NaMg4LaAs4 (P2/m)

NaMg4LaAs4 was derived from NaMg4LaBi4 (P2/m; itself made from CaMg2Bi2 by substitution) by replacing Bi by As.

How was it computed?
We optimised the atoms and lattice with plane-wave PBEsol in VASP, keeping the symmetry. We then ran the hybrid HSE06@PBE (GPAW) and r2SCAN (VASP) on the result. For comparison we relaxed it with the machine-learned potential PET-OMat-S+D3(BJ).

Computing times, on virtual CPUs of a shared server
Method | k-points | One run
PBEsol (VASP) | 3×5×3 | not given
r2SCAN (VASP) | 3×5×3 | not given
HSE06@PBE (GPAW) | 2×3×2 | 2.2 min on 2 CPUs
PET-OMat-S+D3(BJ) | n/a | under 1 s on 1 CPU
One run is the wall time to compute the 10-atom cell from scratch, at fixed geometry with those k-points, plus any analysis of its bands, orbitals and charges, which differs between methods.

Where are the atoms?
The crystal is monoclinic (P2/m). Its primitive cell in extended XYZ format, in Å:
10
Lattice="7.1427 0 -0.0267 0 4.3829 0 -0.0288 0 7.5579" pbc="T T T"
Na -0.014 2.191 3.779
Mg 4.466 2.191 6.245
Mg 2.561 0 4.979
Mg 4.553 0 2.552
Mg 2.647 2.191 1.287
La 0 0 0
As 5.285 0 5.071
As 1.73 2.191 6.317
As 5.384 2.191 1.214
As 1.829 0 2.46

What does the calculation predict?
Property | Method and value
Band gap (eV) | PBEsol gives 0.83, HSE06@PBE gives 1.45, r2SCAN gives 1.22
Formation energy (eV/atom) | PBEsol gives −0.826, PET-OMat-S+D3(BJ) gives −0.829
Volume per atom (Å³) | PBEsol gives 23.66, PET-OMat-S+D3(BJ) gives 23.31
Bulk modulus (GPa) | PBEsol gives 52, PET-OMat-S+D3(BJ) gives 52
Harmonic-mean electron mass (m_e) | PBEsol gives 0.366, r2SCAN gives 0.424
Harmonic-mean hole mass (m_e) | PBEsol gives 0.27, r2SCAN gives 0.32

In PBEsol the gap is direct; the valence edge is mainly As p. Local-orbital BLYP+D3 in the program SIESTA disagrees on the formation energy, giving −1.107 eV/atom.

What is known of its stability?
At 0 K, PBEsol finds no imaginary vibration at the zone centre.